Relaxed structures: AuCu3

Films of AuCu3 with (111) faces were cut to different thicknesses. Each has the bulk's composition, and bare surfaces. The in-plane lattice was held at the bulk's, and all atoms relaxed.

The (111) surface of AuCu3 (Pm-3m), 6.4 Å film, relaxed in PBEsol (Quantum ESPRESSO):
12
Lattice="5.2476 0 0 -2.6238 4.5445 0 0 0 17.2895" pbc="T T F"
Au 2.624 1.515 6.466
Cu 0 1.471 6.55
Cu -1.35 3.809 6.55
Cu 1.35 3.809 6.55
Cu 1.312 0.757 8.645
Cu 3.936 0.757 8.645
Au 0 3.03 8.645
Cu 2.624 3.03 8.645
Cu 2.624 0.044 10.739
Cu 1.35 2.25 10.739
Cu 3.898 2.25 10.739
Au 0 0 10.823
